Relaxed structures: SnGe2

In SnGe2, a fraction x of the Sn atoms was replaced by Pb. Every composition used one cell of 12 atoms with 4 of these sites, and the atoms and the lattice relaxed.

SnGe2 (C2/m), relaxed in PBEsol (our DFT code):
{"group": "C2/m", "cell": {"a": 7.311, "b": 12.708, "c": 4.176, "beta": 124.76}, "sites": [["Ge", "8j", 0.115, 0.1768, 0.3648], ["Sn", "4i", 0.1523, 0.5, 0.4021]]}

SnGe2 (C2/m), relaxed in SOGGA (VASP):
{"group": "C2/m", "cell": {"a": 7.274, "b": 12.648, "c": 4.154, "beta": 124.74}, "sites": [["Ge", "8j", 0.1148, 0.1769, 0.3646], ["Sn", "4i", 0.1529, 0.5, 0.4026]]}

SnGe2 (C2/m), relaxed in r2SCAN (our DFT code):
{"group": "C2/m", "cell": {"a": 7.32, "b": 12.713, "c": 4.201, "beta": 124.99}, "sites": [["Ge", "8j", 0.1149, 0.3233, 0.3648], ["Sn", "4i", 0.1507, 0, 0.4006]]}

SnGe2 (C2/m), relaxed in HSE06 (our DFT code):
{"group": "C2/m", "cell": {"a": 7.318, "b": 12.717, "c": 4.208, "beta": 125.08}, "sites": [["Ge", "8j", 0.115, 0.1764, 0.365], ["Sn", "4i", 0.1496, 0.5, 0.3995]]}

SnGe2 (C2/m), relaxed in LDA (CP2K):
{"group": "C2/m", "cell": {"a": 7.189, "b": 12.493, "c": 4.132, "beta": 125.04}, "sites": [["Ge", "8j", 0.1153, 0.1763, 0.3652], ["Sn", "4i", 0.149, 0.5, 0.3989]]}

Sn3PbGe8 (Cm), relaxed in r2SCAN (our DFT code):
{"group": "Cm", "cell": {"a": 7.373, "b": 12.8, "c": 7.364, "beta": 110.6}, "sites": [["Ge", "4b", 0.0674, 0.3235, 0.1827], ["Ge", "4b", 0.0674, 0.1776, 0.6827], ["Ge", "4b", 0.4302, 0.3193, 0.3188], ["Ge", "4b", 0.4327, 0.1767, 0.8177], ["Pb", "2a", 0.0486, 0, 0.2018], ["Sn", "2a", 0.0489, 0.5, 0.7014], ["Sn", "2a", 0.4496, 0.5, 0.7924], ["Sn", "2a", 0.4572, 0, 0.3005]]}

Sn3PbGe8 (Cm), relaxed in HSE06 (our DFT code):
{"group": "Cm", "cell": {"a": 7.364, "b": 12.787, "c": 7.357, "beta": 110.2}, "sites": [["Ge", "4b", 0.0671, 0.1763, 0.1823], ["Ge", "4b", 0.0696, 0.3201, 0.6812], ["Ge", "4b", 0.4325, 0.1772, 0.3172], ["Ge", "4b", 0.4327, 0.3238, 0.8174], ["Pb", "2a", 0.4505, 0, 0.7993], ["Sn", "2a", 0.0444, 0, 0.6987], ["Sn", "2a", 0.0512, 0.5, 0.2062], ["Sn", "2a", 0.4502, 0.5, 0.2996]]}

SnPbGe4 (Cm), relaxed in PBEsol (our DFT code):
{"group": "Cm", "cell": {"a": 7.409, "b": 12.885, "c": 4.155, "beta": 124.07}, "sites": [["Ge", "4b", 0.1157, 0.1775, 0.3655], ["Ge", "4b", 0.3884, 0.319, 0.6384], ["Pb", "2a", 0.157, 0.5, 0.407], ["Sn", "2a", 0.3347, 0, 0.5852]]}

SnPbGe4 (Cm), relaxed in SOGGA (VASP):
{"group": "Cm", "cell": {"a": 7.37, "b": 12.826, "c": 4.121, "beta": 123.95}, "sites": [["Ge", "4b", 0.1115, 0.3187, 0.3611], ["Ge", "4b", 0.3844, 0.1777, 0.6342], ["Pb", "2a", 0.3418, 0.5, 0.5927], ["Sn", "2a", 0.1664, 0, 0.4168]]}

SnPbGe4 (Cm), relaxed in HSE06 (our DFT code):
{"group": "Cm", "cell": {"a": 7.407, "b": 12.874, "c": 4.202, "beta": 124.49}, "sites": [["Ge", "4b", 0.1156, 0.177, 0.3651], ["Ge", "4b", 0.3882, 0.3199, 0.6381], ["Pb", "2a", 0.1535, 0.5, 0.4037], ["Sn", "2a", 0.3391, 0, 0.5898]]}

SnPb3Ge8 (Cm), relaxed in r2SCAN (our DFT code):
{"group": "Cm", "cell": {"a": 7.473, "b": 13.004, "c": 7.482, "beta": 112.52}, "sites": [["Ge", "4b", 0.0683, 0.1823, 0.1804], ["Ge", "4b", 0.0691, 0.3187, 0.6805], ["Ge", "4b", 0.4307, 0.3179, 0.8184], ["Ge", "4b", 0.4326, 0.1777, 0.3171], ["Pb", "2a", 0.0429, 0, 0.7099], ["Pb", "2a", 0.4524, 0.5, 0.2902], ["Pb", "2a", 0.4623, 0, 0.7987], ["Sn", "2a", 0.0411, 0.5, 0.2085]]}

SnPb3Ge8 (Cm), relaxed in HSE06 (our DFT code):
{"group": "Cm", "cell": {"a": 7.463, "b": 12.963, "c": 7.459, "beta": 111.66}, "sites": [["Ge", "4b", 0.0684, 0.181, 0.181], ["Ge", "4b", 0.0691, 0.3197, 0.6808], ["Ge", "4b", 0.4309, 0.3191, 0.8183], ["Ge", "4b", 0.4325, 0.1771, 0.3172], ["Pb", "2a", 0.0452, 0, 0.7081], ["Pb", "2a", 0.4503, 0.5, 0.2916], ["Pb", "2a", 0.4601, 0, 0.7996], ["Sn", "2a", 0.0425, 0.5, 0.2062]]}

PbGe2 (C2/m), relaxed in PBEsol (our DFT code):
{"group": "C2/m", "cell": {"a": 7.52, "b": 13.08, "c": 4.055, "beta": 122.24}, "sites": [["Ge", "8j", 0.112, 0.3166, 0.361], ["Pb", "4i", 0.1751, 0, 0.4233]]}

PbGe2 (C2/m), relaxed in r2SCAN (our DFT code):
{"group": "C2/m", "cell": {"a": 7.53, "b": 13.08, "c": 4.129, "beta": 123.07}, "sites": [["Ge", "8j", 0.1118, 0.1826, 0.3614], ["Pb", "4i", 0.1698, 0.5, 0.4188]]}

PbGe2 (C2/m), relaxed in HSE06 (our DFT code):
{"group": "C2/m", "cell": {"a": 7.524, "b": 13.064, "c": 4.152, "beta": 123.37}, "sites": [["Ge", "8j", 0.1123, 0.3183, 0.362], ["Pb", "4i", 0.1674, 0, 0.4175]]}
